Pt3Cu3SnSb (Pmm2)

This crystal was derived from Pt3Zn3SnSb (Pmm2; itself made from Ag3Sn by substitution) by replacing Zn by Cu.

Method
PBE: plane-wave DFT (VASP), gave the structure
SevenNet-l3i5: machine-learned potential, relaxed for itself

Computing times, on virtual CPUs of a shared server
Method | k-points | One run
PBE (VASP) | 8×6×8 | 3.3 min on 2 CPUs
SevenNet-l3i5 | n/a | under 1 s on 1 CPU
One run is the wall time to compute the 8-atom cell from scratch, at fixed geometry with those k-points, plus any analysis of its bands, orbitals and charges, which differs between methods.

The density of states is a broadened average over interpolated bands, and can be 20% or more from the value at the Fermi level itself.

Properties
Formation energy (eV/atom): PBE gives −0.156, SevenNet-l3i5 gives −0.183
Volume per atom (Å³): PBE gives 16.01, SevenNet-l3i5 gives 15.95
Bulk modulus (GPa): SevenNet-l3i5 gives 129
Density of states at E_F (states/eV per atom): PBE gives 0.47

It has no band gap in PBE.

Stability
At 0 K, SevenNet-l3i5 finds it unstable, with imaginary vibration in a supercell of 64 atoms (down to 28i cm⁻¹).

Structure
The crystal is orthorhombic (Pmm2). Its primitive cell in POSCAR format:
Pt3Cu3SnSb
1.0
0 0 4.4759
-5.9353 0 0
0 -4.8198 0
Cu Sn Sb Pt
3 1 1 3
Direct
0.5 0 0.6753
0 0.2265 0.8302
0 0.7735 0.8302
0 0 0.3275
0.5 0.5 0.6779
0 0.5 0.3632
0.5 0.2432 0.1479
0.5 0.7568 0.1479